Relaxed structures: MoO2I2

Hydrostatic pressure was applied to MoO2I2. The atoms and the lattice relaxed at each pressure.

MoO2I2 (C2/c), relaxed in vdW-DF-cx (SIESTA):
{"group": "C2/c", "cell": {"a": 17.106, "b": 3.791, "c": 7.532, "beta": 102.71}, "sites": [["I", "8f", 0.1638, 0.0053, 0.8319], ["Mo", "4e", 0, 0.031, 0.75], ["O", "4a", 0, 0, 0], ["O", "4e", 0, 0.4868, 0.25]]}

MoO2I2 (C2/c), at 2 GPa, relaxed in r2SCAN+rVV10 (our DFT code):
{"group": "C2/c", "cell": {"a": 16.726, "b": 3.887, "c": 7.391, "beta": 102.75}, "sites": [["I", "8f", 0.1643, 0.0063, 0.832], ["Mo", "4e", 0, 0.0777, 0.75], ["O", "4a", 0, 0, 0], ["O", "4e", 0, 0.4771, 0.25]]}

MoO2I2 (C2/c), at 2 GPa, relaxed in rVV10 (our DFT code):
{"group": "C2/c", "cell": {"a": 16.892, "b": 3.884, "c": 7.5, "beta": 102.82}, "sites": [["I", "8f", 0.1659, 0.0068, 0.8328], ["Mo", "4e", 0, 0.0662, 0.75], ["O", "4a", 0, 0, 0], ["O", "4e", 0, 0.4778, 0.25]]}

MoO2I2 (C2/c), at 2 GPa, relaxed in vdW-DF-cx (SIESTA):
{"group": "C2/c", "cell": {"a": 16.674, "b": 3.77, "c": 7.501, "beta": 102.99}, "sites": [["I", "8f", 0.1674, 0.0053, 0.8336], ["Mo", "4e", 0, 0.0285, 0.75], ["O", "4a", 0, 0, 0], ["O", "4e", 0, 0.4863, 0.25]]}

MoO2I2 (C2/c), at 4 GPa, relaxed in r2SCAN+rVV10 (our DFT code) (doubtful: two programs disagree under rVV10):
{"group": "C2/c", "cell": {"a": 16.408, "b": 3.845, "c": 7.364, "beta": 102.96}, "sites": [["I", "8f", 0.167, 0.0085, 0.8334], ["Mo", "4e", 0, 0.0766, 0.75], ["O", "4a", 0, 0, 0], ["O", "4e", 0, 0.4725, 0.25]]}

MoO2I2 (C2/c), at 4 GPa, relaxed in rVV10 (our DFT code) (doubtful: two programs disagree under rVV10):
{"group": "C2/c", "cell": {"a": 16.572, "b": 3.846, "c": 7.474, "beta": 103.04}, "sites": [["I", "8f", 0.1684, 0.0084, 0.8342], ["Mo", "4e", 0, 0.0636, 0.75], ["O", "4a", 0, 0, 0], ["O", "4e", 0, 0.4747, 0.25]]}

MoO2I2 (C2/c), at 4 GPa, relaxed in vdW-DF-cx (SIESTA):
{"group": "C2/c", "cell": {"a": 16.378, "b": 3.752, "c": 7.47, "beta": 103.2}, "sites": [["I", "8f", 0.1696, 0.0055, 0.8349], ["Mo", "4e", 0, 0.0281, 0.75], ["O", "4a", 0, 0, 0], ["O", "4e", 0, 0.4853, 0.25]]}

MoO2I2 (C2/c), at 6 GPa, relaxed in r2SCAN+rVV10 (our DFT code):
{"group": "C2/c", "cell": {"a": 16.162, "b": 3.816, "c": 7.337, "beta": 103.11}, "sites": [["I", "8f", 0.1689, 0.0099, 0.8344], ["Mo", "4e", 0, 0.0765, 0.75], ["O", "4a", 0, 0, 0], ["O", "4e", 0, 0.4688, 0.25]]}

MoO2I2 (C2/c), at 6 GPa, relaxed in rVV10 (our DFT code):
{"group": "C2/c", "cell": {"a": 16.32, "b": 3.818, "c": 7.448, "beta": 103.19}, "sites": [["I", "8f", 0.1703, 0.0094, 0.8351], ["Mo", "4e", 0, 0.0622, 0.75], ["O", "4a", 0, 0, 0], ["O", "4e", 0, 0.4723, 0.25]]}

MoO2I2 (C2/c), at 6 GPa, relaxed in vdW-DF-cx (SIESTA):
{"group": "C2/c", "cell": {"a": 16.131, "b": 3.741, "c": 7.436, "beta": 103.34}, "sites": [["I", "8f", 0.1713, 0.0063, 0.8358], ["Mo", "4e", 0, 0.0343, 0.75], ["O", "4a", 0, 0, 0], ["O", "4e", 0, 0.4814, 0.25]]}
